NbMoSe4 (Pmmn)

The starting structure is that of MoSe2 (P6_3/mmc), with 1/2 of the Mo replaced by Nb in one ordered arrangement.

We optimised the atoms and lattice with plane-wave PBE+D3(BJ), keeping the symmetry.

Computing times, on virtual CPUs of a shared Intel Xeon (Granite Rapids) server
Method | k-points | One run
PBE+D3(BJ) | 9×3×5 | 1.9 min on 1 CPU
r2SCAN | 9×3×5 | 3.3 min on 2 CPUs
One run is the wall time to compute the 12-atom cell from scratch, at fixed geometry with those k-points, plus any analysis of its bands, orbitals and charges, which differs between methods.

The density of states is a broadened average over interpolated bands, and can be 20% or more from the value at the Fermi level itself. The orbitals' densities at the program's own Fermi level add up to more than the PBE+D3(BJ) density of states. Two such values in three are over 10% too low, and some by half.

Property | PBE+D3(BJ)
Formation energy (eV/atom) | −0.757
Volume per atom (Å³) | 20.28
Bulk modulus (GPa) | 56
Density of states within 0.4 eV of E_F (states/eV per atom) | 0.49
Shear modulus (GPa) | 33
Highest phonon at Γ (cm⁻¹) | 323

It has no band gap in PBE+D3(BJ), and the states at the Fermi level are mainly Nb d, Mo d and Se p.

At 0 K, PBE+D3(BJ) finds no imaginary vibration at the zone centre.

{"space_group": "Pmmn (No. 59, origin choice 1)", "abc_angstrom": [3.351, 12.505, 5.808], "angles": [90, 90, 90], "sites": [["Se", "4e", 0, 0.3682, 0.4195], ["Se", "4e", 0, 0.1359, 0.0882], ["Nb", "2b", 0, 0.5, 0.0768], ["Mo", "2a", 0, 0, 0.4128]]}